Computed properties of Fe2Co3Ni3 (Pmc21)

The starting structure is that of Ni3Fe (Pm-3m), with 1/2 of the Ni replaced by Co in one ordered arrangement.

PBEsol: plane-wave DFT (VASP), gave the structure
MACE-MPA-0: machine-learned potential, relaxed for itself

Computing times, on virtual CPUs of a shared server
Method | k-points | One run
PBEsol (VASP) | 10×4×7 | 5.9 min on 16 CPUs
MACE-MPA-0 | n/a | under 1 s on 1 CPU
One run is the wall time to compute the 16-atom cell from scratch, at fixed geometry with those k-points, plus any analysis of its bands, orbitals and charges, which differs between methods.

The density of states is a broadened average over interpolated bands, and can be 20% or more from the value at the Fermi level itself. The spins were started parallel, and another order may lie lower.

The crystal is orthorhombic (Pmc21). Its primitive cell in extended XYZ format, in Å:
16
Lattice="0 0 -3.5043 0 9.8169 0 4.9062 0 0" pbc="T T T"
Fe 4.9 6.128 0
Fe 2.459 8.59 0
Fe 0.006 1.227 0
Fe 2.447 3.689 0
Co 3.687 7.365 -1.752
Co 3.678 4.915 -1.752
Co 4.901 8.571 0
Co 2.448 1.246 0
Co 1.225 4.902 -1.752
Co 1.234 2.452 -1.752
Ni 2.445 6.137 0
Ni 1.225 9.809 -1.752
Ni 1.235 7.357 -1.752
Ni 3.688 2.46 -1.752
Ni 3.678 0.008 -1.752
Ni 4.898 3.68 0

At 0 K, MACE-MPA-0 finds no imaginary vibration in a supercell of 64 atoms.

Property | PBEsol | MACE-MPA-0
Formation energy (eV/atom) | −0.038 | −0.038
Spin moment per atom (μB) | 1.46 | n/a
Volume per atom (Å³) | 10.55 | 11.23
Bulk modulus (GPa) | n/a | 183
Density of states within 0.4 eV of E_F (states/eV per atom) | 0.92 | n/a

It has no band gap in PBEsol, and the states at the Fermi level are mainly Co d and Ni d.